Relaxed structures: TiSe2

In TiSe2, every Se atom was replaced by Br or Te. Each began in the structure of TiSe2, and the atoms and the lattice relaxed within its symmetry.

TiBr2 (P-3m1), spin-polarized, unstable to distortion according to a learned potential, relaxed in LDA (SIESTA):
{"group": "P-3m1", "cell": {"a": 3.382, "c": 6.427}, "sites": [["Br", "2d", "1/3", "2/3", 0.2602], ["Ti", "1a", 0, 0, 0]]}
